Pb2ZrHfO6 (I4/m)

This crystal was modelled from Sr2ZrTiO6 (Cm; itself made from BaTiO3 by substitution) by replacing Ti by Hf, then relaxing it anew from a structure of space group I4/m, then replacing Sr by Pb.

Structure relaxed by PBEsol in the program Quantum ESPRESSO. Also run on that structure: the hybrid HSE06@PBE (GPAW). Relaxed separately: the machine-learned potential SevenNet-0.

Computing times, on virtual CPUs of a shared server
Method | k-points | One run
PBEsol (Quantum ESPRESSO) | 6×6×6 | 1.9 min on 8 CPUs
mBJ (VASP) | 6×6×6 | not given
HSE06@PBE (GPAW) | 3×3×3 | not given
SevenNet-0 | n/a | under 1 s on 1 CPU
One run is the wall time to compute the 10-atom cell from scratch, at fixed geometry with those k-points, plus any analysis of its bands, orbitals and charges, which differs between methods.

A machine-learned potential finds that this structure, once disturbed, distorts and gains at least 12 meV per atom. Spin-orbit coupling is left out of the properties listed below, though the crystal holds Pb.

The crystal is tetragonal (I4/m). Its primitive cell in fractional coordinates:
a, b, c = 5.82, 5.82, 5.82 Å; α, β, γ = 120.71°, 120.71°, 88.77°
O 0.7512 0.7512 0
O 0.2488 0.2488 0
O 0.3015 0.8039 0.1055
O 0.6985 0.1961 0.8945
O 0.8039 0.6985 0.5024
O 0.1961 0.3015 0.4976
Hf 0 0 0
Pb 0.25 0.75 0.5
Pb 0.75 0.25 0.5
Zr 0.5 0.5 0

Hf has 6 O at 2.07 Å; Zr has 6 O at 2.09 Å; Pb has 8 O at 2.63 to 2.88 Å.

Property | PBEsol | HSE06@PBE | SevenNet-0
Band gap (eV) | 2.09 | 3.14 | n/a
Formation energy (eV/atom) | −2.562 | n/a | −2.528
Volume per atom (Å³) | 13.79 | n/a | 14.40

In PBEsol the gap is indirect; the valence edge is mainly O p and Pb s; the conduction edge is mainly Pb p and O s.

At 0 K, SevenNet-0 finds it unstable, with imaginary vibration at the zone centre (down to 89i cm⁻¹).